Crystal record: Zr2TiSiO8 (Cmm2)

This crystal was modelled from Sn2GeSiO8 (Cmm2; itself made from SnO2 by substitution) by replacing Ge by Ti, then replacing Sn by Zr.

The geometry is from PBEsol (VASP, 520 eV cutoff) under symmetry constraints. Single-point runs followed with the hybrid PBE0 (VASP). Values from the machine-learned potential MACE-MPA-0 follow a separate relaxation.

Computing times, on virtual CPUs of a shared server
Method | k-points | One run
PBEsol (VASP) | 6×6×5 | 3.1 min on 1 CPU
r2SCAN (VASP) | 6×6×5 | 4.7 min on 2 CPUs
PBE0 (VASP) | 3×3×3 | 4.9 min on 6 CPUs
MACE-MPA-0 | n/a | under 1 s on 1 CPU
One run is the wall time to compute the 12-atom cell from scratch, at fixed geometry with those k-points, plus any analysis of its bands, orbitals and charges, which differs between methods.

data_Zr2TiSiO8
_symmetry_space_group_name_H-M 'Cmm2'
_symmetry_Int_Tables_number 35
_cell_length_a 6.496
_cell_length_b 6.558
_cell_length_c 6.104
_cell_angle_alpha 90
_cell_angle_beta 90
_cell_angle_gamma 90
loop_
_atom_site_label
_atom_site_fract_x
_atom_site_fract_y
_atom_site_fract_z
O1 0.1914 0 0.2806
O2 0 0.3114 0.0151
O3 0.1824 0 0.7143
O4 0 0.2877 0.4857
Si1 0 0 0.4942
Ti1 0 0.5 0.2651
Zr1 0 0 0.0062
Zr2 0 0.5 0.7429

Zr has 6 O at 2.04 to 2.14 Å; Ti has 6 O at 1.94 to 2.01 Å; Si has 6 O at 1.79 to 1.89 Å.

Band gap (eV): PBEsol gives 2.16, PBE0 gives 4.52
Formation energy (eV/atom): PBEsol gives −3.149, MACE-MPA-0 gives −3.140
Volume per atom (Å³): PBEsol gives 10.83, MACE-MPA-0 gives 11.17
Long-wavelength refractive index: PBEsol gives 2.35
Highest TO phonon at Γ (cm⁻¹): PBEsol gives 812, MACE-MPA-0 gives 787

In PBEsol the gap is direct; the valence edge is mainly O p; the conduction edge is mainly Ti d and Zr d.

At 0 K, PBEsol finds it unstable, with imaginary vibration at the zone centre (down to 79i cm⁻¹).